Crystal record: Pb3Sn3Se5Te (C2/m)

The starting structure is that of PbSe (Fm-3m), with 1/2 of the Pb replaced by Sn and 1/6 of the Se replaced by Te in one ordered arrangement.

r2SCAN: meta-GGA DFT (VASP), gave the structure
PBEsol: plane-wave DFT (VASP), relaxed for itself
PET-OMAD-S: machine-learned potential, relaxed for itself

Computing times, on virtual CPUs of a shared Intel Xeon server
Method | k-points | One run
r2SCAN (VASP) | 6×6×4 | not given
r2SCAN (GPAW) | 6×6×4 | 13 min on 8 CPUs
PBEsol (VASP) | 6×6×4 | not given
PET-OMAD-S | n/a | under 1 s on 1 CPU
One run is the wall time to compute the 12-atom cell from scratch, at fixed geometry with those k-points, plus any analysis of its bands, orbitals and charges, which differs between methods.

A machine-learned potential finds that this structure, once disturbed, distorts and gains at least 7 meV per atom.

data_Pb3Sn3Se5Te
_symmetry_space_group_name_H-M 'C2/m'
_symmetry_Int_Tables_number 12
_cell_length_a 13.766
_cell_length_b 6.183
_cell_length_c 8.709
_cell_angle_alpha 90
_cell_angle_beta 108.29
_cell_angle_gamma 90
loop_
_atom_site_label
_atom_site_fract_x
_atom_site_fract_y
_atom_site_fract_z
Se1 0.1624 0 0.332
Se2 0 0.5 0.5
Se3 0.8324 0 0.1669
Sn1 0.3276 0 0.1696
Sn2 0 0 0.5
Te1 0 0.5 0
Pb1 0 0 0
Pb2 0.3292 0 0.6561

At 0 K, PET-OMAD-S finds it unstable, with imaginary vibration at the zone centre (down to 52i cm⁻¹).

Property | Method and value
Formation energy (eV/atom) | r2SCAN gives −0.496, PBEsol gives −0.445, PET-OMAD-S gives −0.444
Volume per atom (Å³) | r2SCAN gives 29.32, PBEsol gives 28.26, PET-OMAD-S gives 28.30

It has no band gap in r2SCAN.